Relaxed structures: Sn2Pt3S2Se8

In Sn2Pt3S2Se8, one S atom in 6 (next to 3 Pt) was replaced by P, Br or Te. All runs used one cell of 45 atoms, in which the atoms and the lattice relaxed.

Sn2Pt3S2Se8 (P3m1), relaxed in r2SCAN+D3(BJ):
{"group": "P3m1", "cell": {"a": 3.729, "c": 27.924}, "sites": [["Pt", "1a", 0, 0, 0.2167], ["Pt", "1a", 0, 0, 0.403], ["Pt", "1a", 0, 0, 0.578], ["S", "1b", "1/3", "2/3", 0.0684], ["S", "1b", "1/3", "2/3", 0.4445], ["Se", "1b", "1/3", "2/3", 0.2628], ["Se", "1b", "1/3", "2/3", 0.6247], ["Se", "1b", "1/3", "2/3", 0.8464], ["Se", "1c", "2/3", "1/3", 0.1701], ["Se", "1c", "2/3", "1/3", 0.3574], ["Se", "1c", "2/3", "1/3", 0.532], ["Se", "1c", "2/3", "1/3", 0.7314], ["Se", "1c", "2/3", "1/3", 0.9592], ["Sn", "1a", 0, 0, 0.0163], ["Sn", "1a", 0, 0, 0.7889]]}

Sn2Pt3S2Se8 (P3m1), relaxed in rVV10:
{"group": "P3m1", "cell": {"a": 3.827, "c": 27.314}, "sites": [["Pt", "1a", 0, 0, 0.4194], ["Pt", "1a", 0, 0, 0.5978], ["Pt", "1a", 0, 0, 0.7858], ["S", "1c", "2/3", "1/3", 0.5549], ["S", "1c", "2/3", "1/3", 0.9284], ["Se", "1b", "1/3", "2/3", 0.0429], ["Se", "1b", "1/3", "2/3", 0.2713], ["Se", "1b", "1/3", "2/3", 0.4671], ["Se", "1b", "1/3", "2/3", 0.6451], ["Se", "1b", "1/3", "2/3", 0.8341], ["Se", "1c", "2/3", "1/3", 0.1505], ["Se", "1c", "2/3", "1/3", 0.3711], ["Se", "1c", "2/3", "1/3", 0.7379], ["Sn", "1a", 0, 0, 0.2108], ["Sn", "1a", 0, 0, 0.9831]]}

Sn2Pt3S2Se8 (P3m1), relaxed in HSE06+D3(BJ):
{"group": "P3m1", "cell": {"a": 3.702, "c": 26.261}, "sites": [["Pt", "1a", 0, 0, 0.219], ["Pt", "1a", 0, 0, 0.4025], ["Pt", "1a", 0, 0, 0.5765], ["S", "1b", "1/3", "2/3", 0.0729], ["S", "1b", "1/3", "2/3", 0.4458], ["Se", "1b", "1/3", "2/3", 0.2672], ["Se", "1b", "1/3", "2/3", 0.6253], ["Se", "1b", "1/3", "2/3", 0.8478], ["Se", "1c", "2/3", "1/3", 0.1701], ["Se", "1c", "2/3", "1/3", 0.3548], ["Se", "1c", "2/3", "1/3", 0.5284], ["Se", "1c", "2/3", "1/3", 0.7265], ["Se", "1c", "2/3", "1/3", 0.9579], ["Sn", "1a", 0, 0, 0.0182], ["Sn", "1a", 0, 0, 0.7872]]}

P substituting for S (next to 3 Pt) in Sn2Pt3S2Se8 (P3m1), 1 in 6, relaxed in r2SCAN+D3(BJ):
{"group": "P31m", "cell": {"a": 6.471, "c": 27.643}, "sites": [["P", "1a", 0, 0, 0.4446], ["Pt", "3c", 0, 0.6665, 0.2191], ["Pt", "3c", 0, 0.6666, 0.5752], ["Pt", "3c", 0, 0.6678, 0.4055], ["S", "1a", 0, 0, 0.0692], ["S", "2b", "1/3", "2/3", 0.0693], ["S", "2b", "1/3", "2/3", 0.4466], ["Se", "1a", 0, 0, 0.2653], ["Se", "1a", 0, 0, 0.6222], ["Se", "1a", 0, 0, 0.8453], ["Se", "2b", "1/3", "2/3", 0.2657], ["Se", "2b", "1/3", "2/3", 0.6221], ["Se", "2b", "1/3", "2/3", 0.8453], ["Se", "3c", 0, 0.3239, 0.3588], ["Se", "3c", 0, 0.3299, 0.5288], ["Se", "3c", 0, 0.3324, 0.1722], ["Se", "3c", 0, 0.3333, 0.7292], ["Se", "3c", 0, 0.3334, 0.9591], ["Sn", "3c", 0, 0.6667, 0.0168], ["Sn", "3c", 0, 0.6667, 0.7873]]}

P substituting for S (next to 3 Pt) in Sn2Pt3S2Se8 (P3m1), 1 in 6, relaxed in rVV10:
{"group": "P31m", "cell": {"a": 6.637, "c": 27.201}, "sites": [["P", "1a", 0, 0, 0.4435], ["Pt", "3c", 0, 0.6664, 0.2151], ["Pt", "3c", 0, 0.6667, 0.5796], ["Pt", "3c", 0, 0.6687, 0.4034], ["S", "1a", 0, 0, 0.0719], ["S", "2b", "1/3", "2/3", 0.072], ["S", "2b", "1/3", "2/3", 0.446], ["Se", "1a", 0, 0, 0.263], ["Se", "1a", 0, 0, 0.628], ["Se", "1a", 0, 0, 0.8491], ["Se", "2b", "1/3", "2/3", 0.2632], ["Se", "2b", "1/3", "2/3", 0.6279], ["Se", "2b", "1/3", "2/3", 0.8491], ["Se", "3c", 0, 0.3245, 0.3553], ["Se", "3c", 0, 0.3306, 0.5316], ["Se", "3c", 0, 0.3324, 0.1668], ["Se", "3c", 0, 0.3332, 0.7279], ["Se", "3c", 0, 0.3333, 0.9571], ["Sn", "3c", 0, 0.6666, 0.0172], ["Sn", "3c", 0, 0.6668, 0.7887]]}

P substituting for S (next to 3 Pt) in Sn2Pt3S2Se8 (P3m1), 1 in 6, relaxed in HSE06+D3(BJ):
{"group": "P31m", "cell": {"a": 6.418, "c": 26.09}, "sites": [["P", "1a", 0, 0, 0.4456], ["Pt", "3c", 0, 0.6662, 0.2203], ["Pt", "3c", 0, 0.6665, 0.575], ["Pt", "3c", 0, 0.667, 0.4035], ["S", "1a", 0, 0, 0.0736], ["S", "2b", "1/3", "2/3", 0.0737], ["S", "2b", "1/3", "2/3", 0.4466], ["Se", "1a", 0, 0, 0.2685], ["Se", "1a", 0, 0, 0.624], ["Se", "1a", 0, 0, 0.8472], ["Se", "2b", "1/3", "2/3", 0.2688], ["Se", "2b", "1/3", "2/3", 0.6238], ["Se", "2b", "1/3", "2/3", 0.8472], ["Se", "3c", 0, 0.3241, 0.3553], ["Se", "3c", 0, 0.3293, 0.5265], ["Se", "3c", 0, 0.3322, 0.1713], ["Se", "3c", 0, 0.3332, 0.7253], ["Se", "3c", 0, 0.3334, 0.9581], ["Sn", "3c", 0, 0.6667, 0.0188], ["Sn", "3c", 0, 0.6667, 0.7862]]}

Br substituting for S (next to 3 Pt) in Sn2Pt3S2Se8 (P3m1), 1 in 6, relaxed in r2SCAN+D3(BJ):
{"group": "P31m", "cell": {"a": 6.475, "c": 28.262}, "sites": [["Br", "1a", 0, 0, 0.4483], ["Pt", "3c", 0, 0.6566, 0.3954], ["Pt", "3c", 0, 0.6657, 0.2132], ["Pt", "3c", 0, 0.667, 0.5844], ["S", "1a", 0, 0, 0.0678], ["S", "2b", "1/3", "2/3", 0.0678], ["S", "2b", "1/3", "2/3", 0.4364], ["Se", "1a", 0, 0, 0.2591], ["Se", "1a", 0, 0, 0.6304], ["Se", "1a", 0, 0, 0.849], ["Se", "2b", "1/3", "2/3", 0.2585], ["Se", "2b", "1/3", "2/3", 0.6301], ["Se", "2b", "1/3", "2/3", 0.849], ["Se", "3c", 0, 0.327, 0.3505], ["Se", "3c", 0, 0.3329, 0.1674], ["Se", "3c", 0, 0.3332, 0.96], ["Se", "3c", 0, 0.3334, 0.7355], ["Se", "3c", 0, 0.3355, 0.5388], ["Sn", "3c", 0, 0.6666, 0.7923], ["Sn", "3c", 0, 0.6666, 0.0164]]}

Br substituting for S (next to 3 Pt) in Sn2Pt3S2Se8 (P3m1), 1 in 6, relaxed in rVV10:
{"group": "P31m", "cell": {"a": 6.648, "c": 27.502}, "sites": [["Br", "1a", 0, 0, 0.451], ["Pt", "3c", 0, 0.6559, 0.3965], ["Pt", "3c", 0, 0.6657, 0.2117], ["Pt", "3c", 0, 0.6671, 0.5853], ["S", "1a", 0, 0, 0.0713], ["S", "2b", "1/3", "2/3", 0.0711], ["S", "2b", "1/3", "2/3", 0.4392], ["Se", "1a", 0, 0, 0.2599], ["Se", "1a", 0, 0, 0.6333], ["Se", "1a", 0, 0, 0.851], ["Se", "2b", "1/3", "2/3", 0.2588], ["Se", "2b", "1/3", "2/3", 0.6329], ["Se", "2b", "1/3", "2/3", 0.8512], ["Se", "3c", 0, 0.3269, 0.3496], ["Se", "3c", 0, 0.333, 0.9576], ["Se", "3c", 0, 0.3331, 0.164], ["Se", "3c", 0, 0.3336, 0.7314], ["Se", "3c", 0, 0.3364, 0.5379], ["Sn", "3c", 0, 0.6664, 0.7915], ["Sn", "3c", 0, 0.6665, 0.0169]]}

Br substituting for S (next to 3 Pt) in Sn2Pt3S2Se8 (P3m1), 1 in 6, relaxed in HSE06+D3(BJ):
{"group": "P31m", "cell": {"a": 6.432, "c": 26.492}, "sites": [["Br", "1a", 0, 0, 0.449], ["Pt", "3c", 0, 0.6563, 0.3959], ["Pt", "3c", 0, 0.6655, 0.2148], ["Pt", "3c", 0, 0.6674, 0.5817], ["S", "1a", 0, 0, 0.0732], ["S", "2b", "1/3", "2/3", 0.073], ["S", "2b", "1/3", "2/3", 0.439], ["Se", "1a", 0, 0, 0.2632], ["Se", "1a", 0, 0, 0.6303], ["Se", "1a", 0, 0, 0.8506], ["Se", "2b", "1/3", "2/3", 0.2622], ["Se", "2b", "1/3", "2/3", 0.6298], ["Se", "2b", "1/3", "2/3", 0.8508], ["Se", "3c", 0, 0.3278, 0.3486], ["Se", "3c", 0, 0.333, 0.9593], ["Se", "3c", 0, 0.3332, 0.1668], ["Se", "3c", 0, 0.3336, 0.7307], ["Se", "3c", 0, 0.3367, 0.534], ["Sn", "3c", 0, 0.6665, 0.7907], ["Sn", "3c", 0, 0.6666, 0.0189]]}

Te substituting for S (next to 3 Pt) in Sn2Pt3S2Se8 (P3m1), 1 in 6, relaxed in r2SCAN+D3(BJ):
{"group": "P31m", "cell": {"a": 6.487, "c": 28.102}, "sites": [["Pt", "3c", 0, 0.6582, 0.3985], ["Pt", "3c", 0, 0.6665, 0.214], ["Pt", "3c", 0, 0.6677, 0.5829], ["S", "1a", 0, 0, 0.0675], ["S", "2b", "1/3", "2/3", 0.0675], ["S", "2b", "1/3", "2/3", 0.4396], ["Se", "1a", 0, 0, 0.2592], ["Se", "1a", 0, 0, 0.6295], ["Se", "1a", 0, 0, 0.8477], ["Se", "2b", "1/3", "2/3", 0.2597], ["Se", "2b", "1/3", "2/3", 0.6288], ["Se", "2b", "1/3", "2/3", 0.8478], ["Se", "3c", 0, 0.3239, 0.3526], ["Se", "3c", 0, 0.3328, 0.168], ["Se", "3c", 0, 0.3334, 0.9593], ["Se", "3c", 0, 0.3334, 0.7337], ["Se", "3c", 0, 0.3353, 0.5374], ["Sn", "3c", 0, 0.6666, 0.7908], ["Sn", "3c", 0, 0.6667, 0.016], ["Te", "1a", 0, 0, 0.4496]]}

Te substituting for S (next to 3 Pt) in Sn2Pt3S2Se8 (P3m1), 1 in 6, relaxed in rVV10:
{"group": "P31m", "cell": {"a": 6.66, "c": 27.428}, "sites": [["Pt", "3c", 0, 0.6579, 0.3978], ["Pt", "3c", 0, 0.6664, 0.2114], ["Pt", "3c", 0, 0.6679, 0.5852], ["S", "1a", 0, 0, 0.0709], ["S", "2b", "1/3", "2/3", 0.071], ["S", "2b", "1/3", "2/3", 0.4406], ["Se", "1a", 0, 0, 0.2585], ["Se", "1a", 0, 0, 0.6335], ["Se", "1a", 0, 0, 0.8509], ["Se", "2b", "1/3", "2/3", 0.2589], ["Se", "2b", "1/3", "2/3", 0.6328], ["Se", "2b", "1/3", "2/3", 0.851], ["Se", "3c", 0, 0.3244, 0.3502], ["Se", "3c", 0, 0.3329, 0.1637], ["Se", "3c", 0, 0.3334, 0.731], ["Se", "3c", 0, 0.3334, 0.9573], ["Se", "3c", 0, 0.3354, 0.5378], ["Sn", "3c", 0, 0.6666, 0.7912], ["Sn", "3c", 0, 0.6667, 0.0167], ["Te", "1a", 0, 0, 0.4506]]}

Te substituting for S (next to 3 Pt) in Sn2Pt3S2Se8 (P3m1), 1 in 6, relaxed in HSE06+D3(BJ):
{"group": "P31m", "cell": {"a": 6.441, "c": 26.392}, "sites": [["Pt", "3c", 0, 0.6574, 0.398], ["Pt", "3c", 0, 0.6663, 0.216], ["Pt", "3c", 0, 0.6682, 0.5806], ["S", "1a", 0, 0, 0.0727], ["S", "2b", "1/3", "2/3", 0.0727], ["S", "2b", "1/3", "2/3", 0.4415], ["Se", "1a", 0, 0, 0.2632], ["Se", "1a", 0, 0, 0.6297], ["Se", "1a", 0, 0, 0.8493], ["Se", "2b", "1/3", "2/3", 0.2639], ["Se", "2b", "1/3", "2/3", 0.6286], ["Se", "2b", "1/3", "2/3", 0.8494], ["Se", "3c", 0, 0.3239, 0.3501], ["Se", "3c", 0, 0.3327, 0.1678], ["Se", "3c", 0, 0.3334, 0.9587], ["Se", "3c", 0, 0.3334, 0.729], ["Se", "3c", 0, 0.3362, 0.5329], ["Sn", "3c", 0, 0.6666, 0.7892], ["Sn", "3c", 0, 0.6667, 0.0185], ["Te", "1a", 0, 0, 0.4507]]}
